Relaxed structures: ZrTiCu

In ZrTiCu, every Ti atom was replaced by Sc, Cr or Hf. Each began in the structure of ZrTiCu, and the atoms and the lattice relaxed within its symmetry.

ZrTiCu (P4/nmm), relaxed in PBEsol (VASP):
{"group": "P4/nmm", "origin": 2, "cell": {"a": 3.039, "c": 10.827}, "sites": [["Cu", "2c", 0.25, 0.25, 0.2828], ["Ti", "2c", 0.25, 0.25, 0.5805], ["Zr", "2c", 0.25, 0.25, 0.8943]]}

ZrScCu (P4/nmm), relaxed in PBEsol (VASP):
{"group": "P4/nmm", "origin": 2, "cell": {"a": 3.156, "c": 11.388}, "sites": [["Cu", "2c", 0.25, 0.25, 0.2471], ["Sc", "2c", 0.25, 0.25, 0.6068], ["Zr", "2c", 0.25, 0.25, 0.9062]]}

ZrCrCu (P4/nmm), not the ground state, relaxed in PBEsol (VASP) (doubtful):
{"group": "P4/nmm", "origin": 2, "cell": {"a": 2.937, "c": 10.374}, "sites": [["Cr", "2c", 0.25, 0.25, 0.552], ["Cu", "2c", 0.25, 0.25, 0.3008], ["Zr", "2c", 0.25, 0.25, 0.8843]]}

ZrHfCu (P4/nmm), relaxed in PBEsol (VASP):
{"group": "P4/nmm", "origin": 2, "cell": {"a": 3.155, "c": 11.068}, "sites": [["Cu", "2c", 0.25, 0.25, 0.2573], ["Hf", "2c", 0.25, 0.25, 0.5929], ["Zr", "2c", 0.25, 0.25, 0.9027]]}

ZrScCu (P4/nmm), held on the lattice of ZrTiCu, relaxed in r2SCAN (VASP):
{"group": "P4/nmm", "origin": 2, "cell": {"a": 3.079, "c": 10.872}, "sites": [["Cu", "2c", 0.25, 0.25, 0.2523], ["Sc", "2c", 0.25, 0.25, 0.6044], ["Zr", "2c", 0.25, 0.25, 0.9041]]}

ZrScCu (P4/nmm), held on the lattice of ZrTiCu, relaxed in PBEsol (VASP):
{"group": "P4/nmm", "origin": 2, "cell": {"a": 3.039, "c": 10.829}, "sites": [["Cu", "2c", 0.25, 0.25, 0.2537], ["Sc", "2c", 0.25, 0.25, 0.6014], ["Zr", "2c", 0.25, 0.25, 0.9037]]}
